Crystal record: InGaSe2 (C2/m)

The starting structure is that of InSe (C2/m), with 1/2 of the In replaced by Ga in one ordered arrangement.

PBE+D3(BJ): plane-wave DFT (our DFT code), gave the structure
HSE06@PBE: hybrid DFT (GPAW), at the PBE+D3(BJ) geometry
PET-OMat-S+D3(BJ): machine-learned potential, relaxed for itself

Computing times, on virtual CPUs of a shared Intel Xeon (Granite Rapids) server
Method | k-points | One run
PBE+D3(BJ) (our DFT code) | 7×7×3 | not given
r2SCAN+D3(BJ) (GPAW) | 7×7×3 | 11 min on 2 CPUs
HSE06@PBE (GPAW) | 4×4×2 | 4.4 min on 2 CPUs
PET-OMat-S+D3(BJ) | n/a | under 1 s on 1 CPU
One run is the wall time to compute the 8-atom cell from scratch, at fixed geometry with those k-points, plus any analysis of its bands, orbitals and charges, which differs between methods.

The HSE06@PBE k-mesh misses a band edge, which was reached by a step of 0.19 eV along the PBE+D3(BJ) bands. In PBE+D3(BJ), the valence edge lies off the points of symmetry and was only roughly located, which at times puts the hole mass 10% or more off.

The crystal is monoclinic (C2/m). Its primitive cell in extended XYZ format, in Å:
8
Lattice="5.9624 -1.9839 0.0995 5.9624 1.9839 0.0995 -4.5882 0 8.2161" pbc="T T T"
Ga 7.7 0 5.192
Ga -0.363 0 3.223
Se 5.216 0 4.847
Se 2.12 0 3.568
Se 7.453 0 0.883
Se -0.116 0 7.533
In 10.136 0 1.193
In -2.799 0 7.222

Property | Method and value
Band gap (eV) | PBE+D3(BJ) gives 0.68, HSE06@PBE gives 1.27
Formation energy (eV/atom) | PBE+D3(BJ) gives −0.474, PET-OMat-S+D3(BJ) gives −0.478
Volume per atom (Å³) | PBE+D3(BJ) gives 24.52, PET-OMat-S+D3(BJ) gives 25.18
Bulk modulus (GPa) | PBE+D3(BJ) gives 29, PET-OMat-S+D3(BJ) gives 25
Harmonic-mean electron mass (m_e) | PBE+D3(BJ) gives 0.189
Harmonic-mean hole mass (m_e) | PBE+D3(BJ) gives 0.26

In PBE+D3(BJ) the gap is indirect; the valence edge is mainly Se p; the conduction edge is mainly Se p and Ga s.

At 0 K, PBE+D3(BJ) finds no imaginary vibration at the zone centre.